Relaxed structures: HgZnSSe

In HgZnSSe, every Hg atom was replaced by Mg or Cd. Each began in the structure of HgZnSSe, and the atoms and the lattice relaxed within its symmetry.

HgZnSSe (P3m1), relaxed in PBEsol (VASP):
{"group": "P3m1", "cell": {"a": 4.024, "c": 6.785}, "sites": [["Hg", "1a", 0, 0, 0.5234], ["S", "1a", 0, 0, 0.8925], ["Se", "1c", "2/3", "1/3", 0.3468], ["Zn", "1c", "2/3", "1/3", 0.9874]]}

HgZnSSe (P3m1), relaxed in LDA (GPAW):
{"group": "P3m1", "cell": {"a": 3.964, "c": 6.722}, "sites": [["Hg", "1a", 0, 0, 0.5247], ["S", "1a", 0, 0, 0.8929], ["Se", "1c", "2/3", "1/3", 0.3449], ["Zn", "1c", "2/3", "1/3", 0.9876]]}

MgZnSSe (P3m1), relaxed in LDA (GPAW):
{"group": "P3m1", "cell": {"a": 3.917, "c": 6.509}, "sites": [["Mg", "1a", 0, 0, 0.5136], ["S", "1a", 0, 0, 0.8865], ["Se", "1c", "2/3", "1/3", 0.3596], ["Zn", "1c", "2/3", "1/3", 0.9903]]}

CdZnSSe (P3m1), held on the lattice of HgZnSSe, relaxed in PBEsol (VASP):
{"group": "P3m1", "cell": {"a": 4.024, "c": 6.785}, "sites": [["Cd", "1a", 0, 0, 0.5187], ["S", "1a", 0, 0, 0.8908], ["Se", "1c", "2/3", "1/3", 0.3507], ["Zn", "1c", "2/3", "1/3", 0.9897]]}

CdZnSSe (P3m1), held on the lattice of HgZnSSe, relaxed in LDA (GPAW):
{"group": "P3m1", "cell": {"a": 3.964, "c": 6.722}, "sites": [["Cd", "1a", 0, 0, 0.5195], ["S", "1a", 0, 0, 0.8902], ["Se", "1c", "2/3", "1/3", 0.3502], ["Zn", "1c", "2/3", "1/3", 0.9901]]}
